Relaxed structures: Ca4S3

Films of Ca4S3 with (10-11) faces were cut to different thicknesses. Each has the bulk's composition, and bare surfaces. The in-plane lattice was held at the bulk's, and all atoms relaxed.

The (10-11) surface of Ca4S3 (R-3m), 3.4 Å film, relaxed in r2SCAN:
7
Lattice="13.3412 0.0002 0 -0.6008 3.9583 0 0 0 15.5583" pbc="T T F"
Ca 5.492 2.858 6.63
S 8.243 3.276 7.325
Ca 2.259 0.343 7.576
S 0 2.025 7.779
Ca 11.082 3.707 7.982
S 5.099 0.774 8.233
Ca 7.849 1.191 8.929

The (10-11) surface of Ca4S3 (R-3m), 3.4 Å film, relaxed in PBEsol:
7
Lattice="13.1826 0 0 -0.5937 3.9115 0 0 0 15.5583" pbc="T T F"
Ca 5.423 2.824 6.635
S 8.137 3.236 7.318
Ca 2.238 0.34 7.613
S 0 2.001 7.779
Ca 10.945 3.662 7.945
S 5.046 0.766 8.24
Ca 7.76 1.178 8.923

The (10-11) surface of Ca4S3 (R-3m), 6.8 Å film, relaxed in r2SCAN:
14
Lattice="13.3412 0.0002 0 -0.6008 3.9583 0 0 0 18.9714" pbc="T T F"
S 10.04 3.549 6.318
Ca 2.324 0.353 7.032
Ca 8.902 1.351 6.986
S 0.499 2.1 7.805
Ca 11.627 3.789 8.445
Ca 5.091 2.797 8.476
S 3.747 0.569 9.326
S 10.195 1.547 9.646
Ca 1.714 2.285 10.527
Ca 8.251 3.277 10.495
S 0.102 0.015 11.166
Ca 11.618 1.763 11.94
Ca 5.04 0.765 11.985
S 3.302 2.526 12.654

The (10-11) surface of Ca4S3 (R-3m), 6.8 Å film, relaxed in PBEsol:
14
Lattice="13.1826 0 0 -0.5937 3.9115 0 0 0 18.9714" pbc="T T F"
S 9.917 3.506 6.346
Ca 8.776 1.332 7.018
Ca 2.324 0.353 7.06
S 0.503 2.077 7.827
Ca 5.04 2.766 8.489
Ca 11.492 3.745 8.458
S 3.708 0.563 9.347
S 10.068 1.528 9.624
Ca 1.69 2.257 10.513
Ca 8.142 3.237 10.483
S 0.091 0.014 11.144
Ca 11.452 1.738 11.911
Ca 5 0.759 11.954
S 3.265 2.496 12.626

The (10-11) surface of Ca4S3 (R-3m), 10.2 Å film, relaxed in r2SCAN:
21
Lattice="13.3412 0.0002 0 -0.6008 3.9583 0 0 0 22.3844" pbc="T T F"
S 10.44 3.609 6.31
Ca 2.672 0.406 6.911
Ca 9.322 1.415 7.028
S 0.833 2.151 7.727
Ca 5.453 2.852 8.289
Ca 11.956 3.839 8.476
S 4.093 0.621 9.291
S 10.541 1.6 9.678
Ca 1.976 2.325 10.292
Ca 8.605 3.331 10.561
S 0.601 0.091 11.192
Ca 5.337 0.81 11.823
Ca 11.966 1.816 12.092
S 3.401 2.541 12.707
S 9.849 3.52 13.094
Ca 1.986 0.301 13.908
Ca 8.489 1.288 14.095
S -0.232 1.99 14.658
Ca 4.62 2.726 15.357
Ca 11.27 3.735 15.474
S 3.502 0.532 16.074

The (10-11) surface of Ca4S3 (R-3m), 10.2 Å film, relaxed in PBEsol:
21
Lattice="13.1826 0 0 -0.5937 3.9115 0 0 0 22.3844" pbc="T T F"
S 10.31 3.566 6.366
Ca 2.671 0.405 6.957
Ca 9.193 1.395 7.09
S 0.833 2.127 7.755
Ca 5.406 2.821 8.322
Ca 11.823 3.795 8.513
S 4.052 0.615 9.322
S 10.417 1.581 9.689
Ca 1.958 2.298 10.301
Ca 8.49 3.289 10.561
S 0.594 0.09 11.192
Ca 5.286 0.802 11.823
Ca 11.818 1.794 12.083
S 3.359 2.511 12.695
S 9.724 3.477 13.063
Ca 1.953 0.296 13.872
Ca 8.37 1.27 14.062
S -0.24 1.964 14.63
Ca 4.583 2.696 15.294
Ca 11.105 3.686 15.427
S 3.467 0.526 16.019
